Computed properties of YNiPtB2C (Cmmm)

This crystal was built from YPt2B2C (I4/mmm) by making a 2 + 2 superlattice of Pt and Ni (110) planes.

Method
The geometry is from r2SCAN (our DFT code, 500 eV cutoff) under symmetry constraints. Single-point runs followed with the hybrid HISS+SOC (our DFT code). Values from the hybrid HSE06 (our DFT code) and the machine-learned potential MACE-MPA-0 follow a separate relaxation.

Computing times, on virtual CPUs of a shared AMD EPYC server
Method | k-points | One run
r2SCAN (our DFT code) | 7×7×3 | 2.7 min on 1 CPU
r2SCAN (VASP) | 7×7×3 | not given
r2SCAN+rVV10 (our DFT code) | 7×7×3 | 2.1 min on 4 CPUs
HISS+SOC (our DFT code) | 7×7×3 | 16 min on 16 CPUs
HSE06 (our DFT code) | 7×7×3 | 2.8 min on 12 CPUs
MACE-MPA-0 | n/a | 1.3 s on 1 CPU
One run is the wall time to compute the 24-atom cell from scratch, at fixed geometry with those k-points, plus any analysis of its bands, orbitals and charges, which differs between methods.

The properties listed below are for a state with no moment on Ni. The formation energy's elemental references include diamond-cubic C. HSE06 tends to make a metal's bands too wide and its moments too large, so a GGA is often nearer to measurement. HISS+SOC tends to make a metal's bands too wide and its moments too large, so a GGA is often nearer to measurement. HISS is a doubly range-separated hybrid on PBE, with exact exchange only at middle range. The density of states is a broadened average over interpolated bands, and can be 20% or more from the value at the Fermi level itself.

Properties
Formation energy (eV/atom): r2SCAN gives −0.652, HSE06 gives −0.616, MACE-MPA-0 gives −0.584
Volume per atom (Å³): r2SCAN gives 11.81, HSE06 gives 11.72, MACE-MPA-0 gives 11.96
Bulk modulus (GPa): MACE-MPA-0 gives 180
Density of states within 0.4 eV of E_F (states/eV per atom): r2SCAN gives 0.36, HSE06 gives 0.31, HISS+SOC gives 0.29

It has no band gap in r2SCAN. It has none in HISS+SOC or HSE06 either.

Stability
At 0 K, PBEsol in our DFT code finds no imaginary vibration at the zone centre.

Structure
data_YNiPtB2C
_symmetry_space_group_name_H-M 'Cmmm'
_symmetry_Int_Tables_number 65
_cell_length_a 5.207
_cell_length_b 10.625
_cell_length_c 10.249
_cell_angle_alpha 90
_cell_angle_beta 90
_cell_angle_gamma 90
loop_
_atom_site_label
_atom_site_fract_x
_atom_site_fract_y
_atom_site_fract_z
B1 0 0.3604 0.2322
B2 0 0.1401 0
B3 0 0.1393 0.5
C1 0 0.5 0.2447
C2 0 0 0
C3 0 0 0.5
Y1 0 0 0.2443
Y2 0 0.5 0
Y3 0 0.5 0.5
Ni1 0.25 0.25 0.1165
Pt1 0.25 0.25 0.3659